Relaxed structures: RbNiF3

In RbNiF3, every Ni atom was replaced by Mg, Mn or Fe. Each began in the structure of RbNiF3, and the atoms and the lattice relaxed within its symmetry.

RbFeF3 (Pm-3m), spin-polarized, not the ground state, relaxed in r2SCAN (VASP):
{"group": "Pm-3m", "cell": {"a": 4.152}, "sites": [["F", "3c", 0, 0.5, 0.5], ["Fe", "1b", 0.5, 0.5, 0.5], ["Rb", "1a", 0, 0, 0]]}

RbFeF3 (Pm-3m), spin-polarized, not the ground state, relaxed in PBE (VASP):
{"group": "Pm-3m", "cell": {"a": 4.216}, "sites": [["F", "3c", 0, 0.5, 0.5], ["Fe", "1b", 0.5, 0.5, 0.5], ["Rb", "1a", 0, 0, 0]]}
